In4YGaAl6N12 (P1)

In4YGaAl6N12 was derived from In2GaAl3N6 (Cm; itself made from InN by substitution) by replacing 50% of the Ga by Y in an ordered pattern.

How was it computed?
PBEsol: plane-wave DFT, gave the structure
HSE06: hybrid DFT, at the PBEsol geometry

Computing times, on virtual CPUs of a shared Intel Xeon (Granite Rapids) server
Method | k-points | One run
PBEsol | 4×4×3 | 4.6 min on 1 CPU
r2SCAN | 4×4×3 | 4.4 min on 6 CPUs
HSE06 | 2×2×2 | 5.7 min on 1 CPU
One run is the wall time to compute the 24-atom cell from scratch, at fixed geometry with those k-points, plus any analysis of its bands, orbitals and charges, which differs between methods.

Where are the atoms?
The crystal is triclinic (P1). Its primitive cell in extended XYZ format, in Å:
24
Lattice="-6.1068 -1.6395 -0.0176 -0.0096 6.5939 -0.0018 1.9867 3.2961 -7.5043" pbc="T T T"
N -2.871 4.953 -6.228
N -2.836 1.668 -6.077
N -2.82 3.325 -0.9
N -2.778 -0.01 -0.919
N -5.827 3.307 -1.04
N -5.795 0.006 -0.992
N -4.34 4.959 -3.122
N -4.116 1.66 -3.197
N -1.079 3.133 -3.794
N -1.169 6.739 -3.843
N 0.719 4.946 -5.599
N 0.778 8.242 -5.666
Al -4.267 3.299 -2.105
Al -4.246 0.018 -2.093
Al 0.645 3.252 -4.594
Al 0.563 6.641 -4.597
Al -3.725 3.301 -6.623
Al -3.699 6.61 -6.664
Y -2.323 4.918 -4.123
Ga -2.315 1.656 -4.175
In -0.899 4.942 -7.095
In -0.905 8.263 -7.048
In -0.838 3.268 -1.673
In -0.806 6.62 -1.738

What is known of its stability?
At 0 K, PBEsol finds no imaginary vibration at the zone centre.

What does the calculation predict?
Band gap (eV): PBEsol gives 1.60, HSE06 gives 2.81
Formation energy (eV/atom): PBEsol gives −0.836
Volume per atom (Å³): PBEsol gives 12.60
Bulk modulus (GPa): PBEsol gives 164

In PBEsol the gap is indirect; the valence edge is mainly N p; the conduction edge is mainly N s and In s.